Relaxed structures: H6Cu3ZnO6Cl2

In H6Cu3ZnO6Cl2, one Cu atom in 6 was replaced by Cr, Fe or Ag. All runs used one cell of 36 atoms, in which the atoms and the lattice relaxed.

Cr substituting for Cu in H6Cu3ZnO6Cl2 (P-3m1), 1 in 6, spin-polarized, relaxed in r2SCAN:
{"group": "C2/m", "cell": {"a": 10.937, "b": 6.34, "c": 11.475, "beta": 91.21}, "sites": [["Cl", "4i", 0.1424, 0.5, 0.1633], ["Cl", "4i", 0.1705, 0.5, 0.6889], ["Cr", "2b", 0, 0.5, 0], ["Cu", "2d", 0, 0.5, 0.5], ["Cu", "4e", 0.25, 0.25, 0], ["Cu", "4f", 0.25, 0.25, 0.5], ["H", "4i", 0.1906, 0, 0.1584], ["H", "4i", 0.1931, 0, 0.6607], ["H", "8j", 0.0918, 0.2879, 0.3396], ["H", "8j", 0.0958, 0.3018, 0.8374], ["O", "4i", 0.1721, 0, 0.0751], ["O", "4i", 0.1775, 0, 0.5776], ["O", "8j", 0.0856, 0.2687, 0.9196], ["O", "8j", 0.0863, 0.2642, 0.4226], ["Zn", "2a", 0, 0, 0], ["Zn", "2c", 0, 0, 0.5]]}

Cr substituting for Cu in H6Cu3ZnO6Cl2 (P-3m1), 1 in 6, spin-polarized, relaxed in PBEsol:
{"group": "C2/m", "cell": {"a": 10.89, "b": 6.314, "c": 11.266, "beta": 91.4}, "sites": [["Cl", "4i", 0.1395, 0.5, 0.1669], ["Cl", "4i", 0.1708, 0.5, 0.6932], ["Cr", "2b", 0, 0.5, 0], ["Cu", "2d", 0, 0.5, 0.5], ["Cu", "4e", 0.25, 0.25, 0], ["Cu", "4f", 0.25, 0.25, 0.5], ["H", "4i", 0.195, 0, 0.6643], ["H", "4i", 0.1957, 0, 0.1614], ["H", "8j", 0.0919, 0.2921, 0.3359], ["H", "8j", 0.0981, 0.3071, 0.8341], ["O", "4i", 0.1733, 0, 0.0755], ["O", "4i", 0.1777, 0, 0.5787], ["O", "8j", 0.086, 0.269, 0.9187], ["O", "8j", 0.0861, 0.2643, 0.4214], ["Zn", "2a", 0, 0, 0], ["Zn", "2c", 0, 0, 0.5]]}

Fe substituting for Cu in H6Cu3ZnO6Cl2 (P-3m1), 1 in 6, spin-polarized, relaxed in r2SCAN:
{"group": "C2/m", "cell": {"a": 10.913, "b": 6.311, "c": 11.457, "beta": 91.27}, "sites": [["Cl", "4i", 0.1504, 0.5, 0.1759], ["Cl", "4i", 0.1709, 0.5, 0.6838], ["Cu", "2d", 0, 0.5, 0.5], ["Cu", "4e", 0.25, 0.25, 0], ["Cu", "4f", 0.25, 0.25, 0.5], ["Fe", "2b", 0, 0.5, 0], ["H", "4i", 0.1981, 0, 0.1599], ["H", "4i", 0.1986, 0, 0.6604], ["H", "8j", 0.0938, 0.2929, 0.34], ["H", "8j", 0.0985, 0.2874, 0.8362], ["O", "4i", 0.1767, 0, 0.0769], ["O", "4i", 0.1788, 0, 0.5775], ["O", "8j", 0.0867, 0.2653, 0.423], ["O", "8j", 0.0895, 0.26, 0.9191], ["Zn", "2a", 0, 0, 0], ["Zn", "2c", 0, 0, 0.5]]}

Fe substituting for Cu in H6Cu3ZnO6Cl2 (P-3m1), 1 in 6, spin-polarized, relaxed in PBEsol:
{"group": "C2/m", "cell": {"a": 10.861, "b": 6.304, "c": 11.246, "beta": 91.39}, "sites": [["Cl", "4i", 0.149, 0.5, 0.1785], ["Cl", "4i", 0.1704, 0.5, 0.6896], ["Cu", "2d", 0, 0.5, 0.5], ["Cu", "4e", 0.25, 0.25, 0], ["Cu", "4f", 0.25, 0.25, 0.5], ["Fe", "2b", 0, 0.5, 0], ["H", "4i", 0.1987, 0, 0.1625], ["H", "4i", 0.2008, 0, 0.6639], ["H", "8j", 0.0943, 0.2971, 0.3363], ["H", "8j", 0.1, 0.2991, 0.8329], ["O", "4i", 0.1754, 0, 0.0767], ["O", "4i", 0.1789, 0, 0.5785], ["O", "8j", 0.0865, 0.2652, 0.4218], ["O", "8j", 0.088, 0.2635, 0.9177], ["Zn", "2a", 0, 0, 0], ["Zn", "2c", 0, 0, 0.5]]}

Ag substituting for Cu in H6Cu3ZnO6Cl2 (P-3m1), 1 in 6, spin-polarized, relaxed in r2SCAN:
{"group": "C2/m", "cell": {"a": 10.872, "b": 6.376, "c": 11.561, "beta": 90.08}, "sites": [["Ag", "2b", 0, 0.5, 0], ["Cl", "4i", 0.166, 0.5, 0.3143], ["Cl", "4i", 0.1682, 0.5, 0.8084], ["Cu", "2d", 0, 0.5, 0.5], ["Cu", "4e", 0.25, 0.25, 0], ["Cu", "4f", 0.25, 0.25, 0.5], ["H", "4i", 0.1982, 0, 0.3436], ["H", "4i", 0.203, 0, 0.8412], ["H", "8j", 0.0996, 0.2984, 0.6573], ["H", "8j", 0.1028, 0.2764, 0.1644], ["O", "4i", 0.1775, 0, 0.4256], ["O", "4i", 0.1813, 0, 0.923], ["O", "8j", 0.0887, 0.2673, 0.5754], ["O", "8j", 0.0939, 0.2429, 0.0826], ["Zn", "2a", 0, 0, 0], ["Zn", "2c", 0, 0, 0.5]]}

Ag substituting for Cu in H6Cu3ZnO6Cl2 (P-3m1), 1 in 6, spin-polarized, relaxed in PBEsol:
{"group": "C2/m", "cell": {"a": 10.825, "b": 6.349, "c": 11.393, "beta": 90.05}, "sites": [["Ag", "2b", 0, 0.5, 0], ["Cl", "4i", 0.1663, 0.5, 0.6909], ["Cl", "4i", 0.1669, 0.5, 0.1984], ["Cu", "2d", 0, 0.5, 0.5], ["Cu", "4e", 0.25, 0.25, 0], ["Cu", "4f", 0.25, 0.25, 0.5], ["H", "4i", 0.203, 0, 0.659], ["H", "4i", 0.2067, 0, 0.1617], ["H", "8j", 0.1013, 0.3051, 0.34], ["H", "8j", 0.1046, 0.2826, 0.8325], ["O", "4i", 0.1782, 0, 0.5748], ["O", "4i", 0.1812, 0, 0.0779], ["O", "8j", 0.0886, 0.2678, 0.424], ["O", "8j", 0.0945, 0.2427, 0.9162], ["Zn", "2a", 0, 0, 0], ["Zn", "2c", 0, 0, 0.5]]}
